Relaxed structures: K6CSe

In K6CSe, every Se atom was replaced by O or Te. Each began in the structure of K6CSe, and the atoms and the lattice relaxed within its symmetry.

K6CSe (P-6m2), unstable to distortion according to a learned potential, relaxed in PBEsol (VASP):
{"group": "P-6m2", "cell": {"a": 5.676, "c": 9.89}, "sites": [["C", "1a", 0, 0, 0], ["K", "1e", "2/3", "1/3", 0], ["K", "1f", "2/3", "1/3", 0.5], ["K", "2g", 0, 0, 0.2961], ["K", "2h", "1/3", "2/3", 0.1642], ["Se", "1d", "1/3", "2/3", 0.5]]}

K6CTe (P-6m2), held on the lattice of K6CSe, relaxed in PBEsol (VASP):
{"group": "P-6m2", "cell": {"a": 5.676, "c": 9.889}, "sites": [["C", "1a", 0, 0, 0], ["K", "1e", "2/3", "1/3", 0], ["K", "1f", "2/3", "1/3", 0.5], ["K", "2g", 0, 0, 0.2907], ["K", "2h", "1/3", "2/3", 0.1558], ["Te", "1d", "1/3", "2/3", 0.5]]}
